Computed properties of LiCuB2Si2 (P-3m1)

The starting structure is that of LiBC (P6_3/mmc), with half of the Li replaced by Cu and C replaced by Si in one ordered arrangement.

PBE: plane-wave DFT (GPAW), gave the structure
PET-OMat-S: machine-learned potential, relaxed for itself
PBEsol: plane-wave DFT (Quantum ESPRESSO), relaxed for itself

Computing times, on virtual CPUs of a shared server
Method | k-points | One run
PBE (GPAW) | 12×12×5 | 75 s on 2 CPUs
PBEsol (Quantum ESPRESSO) | 12×12×5 | not given
TPSS (VASP) | 12×12×5 | not given
PET-OMat-S | n/a | under 1 s on 1 CPU
One run is the wall time to compute the 6-atom cell from scratch, at fixed geometry with those k-points, plus any analysis of its bands, orbitals and charges, which differs between methods.

A machine-learned potential finds that this structure, once disturbed, distorts and gains at least 131 meV per atom. The density of states is a broadened average over interpolated bands, and can be 20% or more from the value at the Fermi level itself.

data_LiCuB2Si2
_symmetry_space_group_name_H-M 'P-3m1'
_symmetry_Int_Tables_number 164
_cell_length_a 3.426
_cell_length_b 3.426
_cell_length_c 7.409
_cell_angle_alpha 90
_cell_angle_beta 90
_cell_angle_gamma 120
loop_
_atom_site_label
_atom_site_fract_x
_atom_site_fract_y
_atom_site_fract_z
Li1 0 0 0.5
B1 0.3333 0.6667 0.2434
Si1 0.6667 0.3333 0.2359
Cu1 0 0 0

At 0 K, local-orbital PBE in the program SIESTA finds it unstable, with imaginary vibration at the zone centre (down to 47i cm⁻¹). In PBE it is unstable against its elements.

Property | Method and value
Formation energy (eV/atom) | PBE gives 0.150, PET-OMat-S gives 0.150, PBEsol gives 0.144
Volume per atom (Å³) | PBE gives 12.55, PET-OMat-S gives 12.56, PBEsol gives 12.02
Density of states at E_F (states/eV per atom) | PBE gives 0.16, PBEsol gives 0.15
Highest phonon at Γ (cm⁻¹) | PET-OMat-S gives 773

It has no band gap in PBE.